Relaxed structures: MgCdZnO3

The amount of In in MgCdZnO3 was varied, by putting it in place of one Cd atom in cells of 48 and 24 atoms. In each cell the atoms and the lattice relaxed.

MgCdZnO3 (C2/m), relaxed in r2SCAN+D4:
{"group": "C2/m", "cell": {"a": 13.727, "b": 3.08, "c": 6.238, "beta": 103.2}, "sites": [["Cd", "4i", 0.1686, 0, 0.0896], ["Mg", "4i", 0.0001, 0.5, 0.7426], ["O", "2a", 0, 0, 0], ["O", "2c", 0, 0, 0.5], ["O", "4i", 0.1585, 0.5, 0.8066], ["O", "4i", 0.1605, 0.5, 0.3542], ["Zn", "4i", 0.1609, 0, 0.5759]]}

In substituting for Cd in MgCdZnO3 (C2/m), 12.5% In, relaxed in r2SCAN:
48
Lattice="-6.9361 4.6435 -0.0134 -5.4873 -1.5469 -6.0944 -1.4479 -6.1909 6.0816" pbc="T T T"
O -7.93 -0.077 -5.022
Mg -5.86 -3.108 -4.523
Mg -5.859 0.016 -4.524
O -10.725 1.558 -3.947
Zn -8.32 -1.546 -3.525
Zn -8.329 1.564 -3.509
O -6.21 -1.535 -3.042
O -6.222 1.538 -3.043
Zn -4.132 -1.553 -2.594
Zn -11.049 0.001 -2.605
O -8.617 -3.105 -2.214
O -8.628 0.017 -2.219
O -8.626 3.158 -2.086
Mg -6.564 -3.093 -1.573
Mg -6.573 -0.001 -1.569
O -4.47 -3.093 -1.194
O -11.402 -1.549 -1.203
O -4.323 0.001 -1.151
Cd -9.159 -4.596 -0.568
Cd -9.159 -1.548 -0.578
In -2.17 -0.001 -0.553
Cd -9.161 1.504 -0.567
O -6.943 -4.63 -0.008
O -6.952 -1.538 -0.027
O -0.05 -0.003 -0.014
O -6.935 1.529 -0.024
Cd -4.73 -4.648 0.539
Cd -11.669 -3.085 0.528
Cd -4.74 -1.563 0.55
Cd -4.733 1.56 0.553
O -2.443 -1.468 1.072
O -9.416 -3.117 1.208
O -9.42 0.016 1.202
Mg -7.308 -3.097 1.546
Mg -7.309 0.001 1.542
O -5.262 -6.193 2.15
O -5.246 0.002 2.143
O -5.212 -3.102 2.164
Zn -2.851 -3.109 2.582
Zn -9.744 -1.549 2.552
O -0.747 -3.092 3.031
O -7.656 -1.552 3.022
Zn -5.564 -4.64 3.49
Zn -5.57 -1.545 3.489
O -3.143 -4.708 4.009
Mg -7.992 -3.11 4.508
Mg -7.996 0.018 4.5
O -5.921 -3.096 4.898

In substituting for Cd in MgCdZnO3 (C2/m), 12.5% In, relaxed in PBEsol:
48
Lattice="-6.9044 4.6446 -0.0115 -5.4602 -1.5469 -6.0943 -1.4429 -6.1922 6.0839" pbc="T T T"
O -7.902 -0.075 -5.016
Mg -5.829 -3.108 -4.519
Mg -5.828 0.016 -4.52
O -10.649 1.559 -3.942
Zn -8.304 -1.546 -3.527
Zn -8.312 1.563 -3.512
O -6.179 -1.536 -3.043
O -6.193 1.538 -3.044
Zn -4.096 -1.553 -2.591
Zn -10.974 0.001 -2.598
O -8.594 -3.105 -2.214
O -8.606 0.017 -2.218
O -8.603 3.158 -2.087
Mg -6.535 -3.094 -1.574
Mg -6.542 -0.001 -1.57
O -4.44 -3.094 -1.196
O -11.337 -1.55 -1.202
O -4.31 0.001 -1.153
Cd -9.116 -4.596 -0.56
Cd -9.116 -1.548 -0.568
Cd -9.119 1.504 -0.559
In -2.168 -0.001 -0.549
O -6.91 -4.632 -0.006
O -6.922 -1.539 -0.024
O -0.046 -0.003 -0.013
O -6.905 1.532 -0.02
Cd -4.707 -4.648 0.536
Cd -11.613 -3.085 0.525
Cd -4.72 -1.566 0.547
Cd -4.714 1.562 0.549
O -2.441 -1.47 1.078
O -9.381 -3.117 1.214
O -9.385 0.017 1.209
Mg -7.273 0 1.548
Mg -7.274 -3.097 1.552
O -5.2 0.001 2.148
O -5.213 -6.194 2.157
O -5.175 -3.103 2.167
Zn -2.851 -3.108 2.58
Zn -9.724 -1.549 2.553
O -0.743 -3.093 3.032
O -7.622 -1.55 3.026
Zn -5.523 -4.64 3.495
Zn -5.526 -1.546 3.495
O -3.147 -4.707 4.008
Mg -7.959 -3.11 4.507
Mg -7.961 0.017 4.5
O -5.885 -3.097 4.898

In substituting for Cd in MgCdZnO3 (C2/m), 12.5% In, relaxed in r2SCAN+D4:
48
Lattice="-6.9064 4.6332 -0.0121 -5.4626 -1.5435 -6.0802 -1.4428 -6.1771 6.0687" pbc="T T T"
O -7.894 -0.076 -5.007
Mg -5.833 -3.101 -4.511
Mg -5.832 0.016 -4.511
O -10.672 1.554 -3.936
Zn -8.29 -1.543 -3.516
Zn -8.299 1.56 -3.502
O -6.182 -1.531 -3.035
O -6.195 1.534 -3.036
Zn -4.107 -1.549 -2.586
Zn -10.995 0.001 -2.596
O -8.584 -3.097 -2.207
O -8.595 0.016 -2.212
O -8.595 3.15 -2.08
Mg -6.536 -3.086 -1.569
Mg -6.543 -0.002 -1.565
O -4.452 -3.086 -1.192
O -11.355 -1.546 -1.2
O -4.308 0.001 -1.148
Cd -9.121 -4.585 -0.564
Cd -9.121 -1.545 -0.572
Cd -9.122 1.5 -0.562
In -2.162 -0.001 -0.55
O -6.913 -4.62 -0.007
O -6.922 -1.534 -0.026
O -0.048 -0.004 -0.014
O -6.906 1.526 -0.023
Cd -4.708 -4.638 0.537
Cd -11.618 -3.078 0.526
Cd -4.72 -1.561 0.548
Cd -4.713 1.557 0.551
O -2.432 -1.466 1.073
O -9.373 -3.109 1.208
O -9.378 0.015 1.202
Mg -7.277 -3.09 1.545
Mg -7.277 0 1.541
O -5.232 -6.179 2.147
O -5.218 0.001 2.139
O -5.189 -3.095 2.159
Zn -9.711 -1.545 2.547
Zn -2.841 -3.101 2.576
O -0.744 -3.085 3.024
O -7.625 -1.548 3.017
Zn -5.536 -4.629 3.485
Zn -5.542 -1.541 3.484
O -3.135 -4.696 4
Mg -7.96 -3.104 4.498
Mg -7.963 0.018 4.49
O -5.898 -3.09 4.887

In substituting for Cd in MgCdZnO3 (C2/m), 25% In, relaxed in r2SCAN:
24
Lattice="-0.0004 6.1986 0.0018 -1.4562 0.0018 6.0692 6.9932 -1.5501 0.0172" pbc="T T T"
Cd 2.217 0.006 0.572
Cd 2.222 3.093 0.573
O 4.536 -0.059 1.138
O 4.53 3.159 1.135
Mg -0.37 1.565 1.559
Mg -0.371 4.635 1.554
O 1.705 1.549 2.175
O 1.652 4.649 2.152
Zn 4.144 1.549 2.592
Zn 4.193 4.65 2.578
O -0.724 6.192 3.046
O 6.224 1.556 3.051
Zn 1.34 0.004 3.492
Zn 1.362 3.097 3.495
O 3.856 -0.051 3.974
O 3.844 3.153 3.973
Mg -1.068 1.565 4.522
Mg -1.073 4.636 4.521
O 1.003 1.552 4.896
O 1.145 4.651 4.923
Cd 3.275 1.549 5.523
In 3.334 4.652 5.523
O 5.532 1.557 6.08
O 5.477 4.646 6.064

In substituting for Cd in MgCdZnO3 (C2/m), 25% In, relaxed in PBEsol:
24
Lattice="-0.0004 6.2044 0.0018 -1.449 0.0018 6.0782 6.9444 -1.5515 0.0139" pbc="T T T"
Cd 2.197 0.007 0.561
Cd 2.203 3.095 0.562
O 4.491 -0.059 1.143
O 4.485 3.161 1.14
Mg -0.366 1.566 1.569
Mg -0.367 4.64 1.564
O 1.739 1.551 2.183
O 1.672 4.653 2.159
Zn 4.079 1.55 2.589
Zn 4.129 4.654 2.577
O 6.178 1.556 3.049
O -0.718 6.2 3.047
Zn 1.355 0.003 3.499
Zn 1.379 3.101 3.502
O 3.804 -0.051 3.976
O 3.794 3.155 3.975
Mg -1.065 1.566 4.521
Mg -1.066 4.641 4.52
O 1.009 1.555 4.896
O 1.131 4.655 4.924
Cd 3.254 1.551 5.539
In 3.301 4.657 5.537
O 5.49 1.557 6.088
O 5.439 4.651 6.072

In substituting for Cd in MgCdZnO3 (C2/m), 25% In, relaxed in r2SCAN+D4:
24
Lattice="-0.0002 6.1854 0.0016 -1.4498 0.0016 6.058 6.957 -1.5466 0.0159" pbc="T T T"
Cd 2.205 0.007 0.566
Cd 2.212 3.085 0.568
O 4.513 -0.059 1.138
O 4.508 3.152 1.135
Mg -0.367 1.561 1.559
Mg -0.367 4.626 1.555
O 1.655 4.639 2.148
O 1.705 1.546 2.17
Zn 4.114 1.546 2.585
Zn 4.159 4.64 2.571
O 6.192 1.552 3.043
O -0.721 6.179 3.039
Zn 1.342 0.004 3.487
Zn 1.364 3.09 3.49
O 3.826 -0.051 3.966
O 3.817 3.146 3.965
Mg -1.065 1.561 4.511
Mg -1.065 4.627 4.51
O 0.997 1.549 4.883
O 1.13 4.64 4.911
Cd 3.259 1.546 5.517
In 3.312 4.642 5.515
O 5.502 1.554 6.068
O 5.449 4.636 6.052
